Mg2ZrS2O2 (Cm)

This crystal was modelled from Mg2ZrO4 (C2/m) by replacing 50% of the O by S in an ordered pattern.

How was it computed?
We optimised the atoms and lattice with plane-wave r2SCAN in our DFT code, keeping the symmetry. We then ran the hybrid HSE06 (VASP) on the result. For comparison we relaxed it with PBEsol (our DFT code).

Computing times, on virtual CPUs of a shared AMD EPYC server
Method | k-points | One run
r2SCAN (our DFT code) | 9×9×6 | 1.8 min on 1 CPU
PBEsol (our DFT code) | 9×9×6 | 62 s on 1 CPU
r2SCAN+D3(BJ)-ATM (our DFT code) | 9×9×6 | 66 s on 1 CPU
M05 (VASP) | 5×5×3 | not given
HSE06 (VASP) | 5×5×3 | not given
One run is the wall time to compute the 7-atom cell from scratch, at fixed geometry with those k-points, plus any analysis of its bands, orbitals and charges, which differs between methods.

The formation energy's elemental references include the S8 molecule.

Where are the atoms?
The crystal is monoclinic (Cm). Its primitive cell in extended XYZ format, in Å:
7
Lattice="6.463 -1.776 0.1263 6.463 1.776 0.1263 -1.5841 0 5.3479" pbc="T T T"
S 1.69 0 1.604
S 5.843 0 4.3
O 9.852 0 3.873
O 5.174 0 1.001
Mg 3.983 0 2.682
Mg 7.963 0 3.275
Zr 12.446 0 0.319

Zr has 3 O at 2.06 to 2.11 and 3 S at 2.60 to 2.66 Å.

What is known of its stability?
At 0 K, r2SCAN finds no imaginary vibration at the zone centre. Its r2SCAN energy of mixing from Mg2ZrO4 and Mg2ZrS4 in the C2/m structure is +87 meV/atom.

What does the calculation predict?
Band gap (eV): r2SCAN gives 2.63, HSE06 gives 3.38, PBEsol gives 2.16
Formation energy (eV/atom): r2SCAN gives −2.347, PBEsol gives −2.136
Volume per atom (Å³): r2SCAN gives 17.64, PBEsol gives 17.42
Mean static permittivity: r2SCAN gives 12.9, PBEsol gives 13.4
Bulk modulus (GPa): PBEsol gives 86
Harmonic-mean electron mass (m_e): r2SCAN gives 1.517, PBEsol gives 1.361

In r2SCAN the gap is indirect; the valence edge is mainly S p; the conduction edge is mainly Zr d. M05 typically makes a semiconductor's gap 0.8 eV too wide. The hybrid M05 in the program VASP disagrees on the band gap, giving 4.30 eV.